Rb3I2ClF6 (C2/m)

This crystal was derived from KClF2 (R-3m) by replacing K by Rb, then replacing 66.7% of the Cl by I in an ordered pattern.

How was it computed?
Structure relaxed by PBEsol in our DFT code. Also run on that structure: the hybrid HSE06 (VASP).

Computing times, on virtual CPUs of a shared AMD EPYC server
Method | k-points | One run
PBEsol (our DFT code) | 5×5×5 | 77 s on 1 CPU
HSE06 (VASP) | 3×3×3 | not given
One run is the wall time to compute the 12-atom cell from scratch, at fixed geometry with those k-points, plus any analysis of its bands, orbitals and charges, which differs between methods.

Spin-orbit coupling is left out of the properties listed below, though the crystal holds I. The formation energy's elemental references include the I2 molecule.

Where are the atoms?
The crystal is monoclinic (C2/m). Its primitive cell in fractional coordinates:
a, b, c = 6.569, 8.132, 7.954 Å; α, β, γ = 70.51°, 101.13°, 64.53°
F 0.1045 0.0481 0.6666
F 0.4379 0.7147 0.3334
F 0.7957 0.3947 0
F 0.5621 0.2853 0.6666
F 0.8955 0.9519 0.3334
F 0.2043 0.6053 0
I 0.3331 0.1669 0.6662
I 0.6669 0.8331 0.3338
Cl 0 0.5 0
Rb 0 0 0
Rb 0.3369 0.6631 0.6737
Rb 0.6631 0.3369 0.3263

Rb has 6 F at 2.81 to 2.90 Å.

What does the calculation predict?
Property | PBEsol | HSE06
Band gap (eV) | 2.35 | 3.82
Formation energy (eV/atom) | −1.872 | n/a
Volume per atom (Å³) | 27.68 | n/a
Harmonic-mean electron mass (m_e) | 0.934 | n/a
Mean electronic permittivity | 2.29 | n/a

In PBEsol the gap is indirect; the valence edge is mainly I p. VdW-DF2 in the program VASP has no result, as its relaxation didn't settle in 14 steps. r2SCAN in our DFT code has no result, as its relaxation didn't settle in 14 steps.

What is known of its stability?
At 0 K, PBEsol finds almost no stiffness against one strain. Its PBEsol energy of mixing from RbClF2 and RbIF2 in the R-3m structure is +3 meV/atom.